Relaxed structures: ZrPtSi

The amount of Ir in ZrPtSi was varied, by putting it in place of one Pt atom in cells of 24 and 12 atoms. In each cell the atoms and the lattice relaxed.

Ir substituting for Pt in ZrPtSi (Pnma), 12.5% Ir, relaxed in PBEsol (VASP):
24
Lattice="-6.5744 3.8882 -0.0081 6.5744 3.8882 0.0081 -0.0094 -3.8882 -7.5262" pbc="T T T"
Pt -2.332 -0.972 -7.055
Ir 4.216 -0.972 -7.046
Si 1.757 -0.972 -6.609
Si 1.745 2.916 -6.607
Zr -0.171 -2.923 -6.189
Zr -0.171 0.979 -6.189
Zr -3.443 0.982 -5.114
Zr 3.131 0.962 -5.106
Si -1.547 -0.972 -4.682
Si -1.554 2.916 -4.717
Pt 0.961 -0.972 -4.249
Pt 0.957 2.916 -4.242
Pt -0.972 0.975 -3.272
Pt -0.972 4.857 -3.272
Si 1.54 0.972 -2.846
Si 1.54 4.86 -2.846
Zr -3.125 2.916 -2.431
Zr 3.443 2.916 -2.412
Zr 0.153 2.916 -1.332
Zr 0.164 6.804 -1.336
Si -1.75 0.951 -0.893
Si -1.75 4.881 -0.893
Pt -4.254 4.862 -0.493
Pt 2.321 4.858 -0.484

Ir substituting for Pt in ZrPtSi (Pnma), 25% Ir, relaxed in PBEsol (VASP):
12
Lattice="0 -3.8858 0 -6.5745 0 -0.0116 -0.0134 0 -7.5127" pbc="T T T"
Ir -2.354 -0.971 -7.046
Si -4.807 -0.971 -6.608
Zr -0.173 -2.914 -6.185
Zr -3.439 -2.914 -5.112
Si -1.544 -0.971 -4.708
Pt -5.614 -0.971 -4.246
Pt -0.982 -2.914 -3.267
Si -5.043 -2.914 -2.852
Zr -3.124 -0.971 -2.418
Zr -6.424 -0.971 -1.337
Si -1.761 -2.914 -0.87
Pt -4.262 -2.914 -0.496
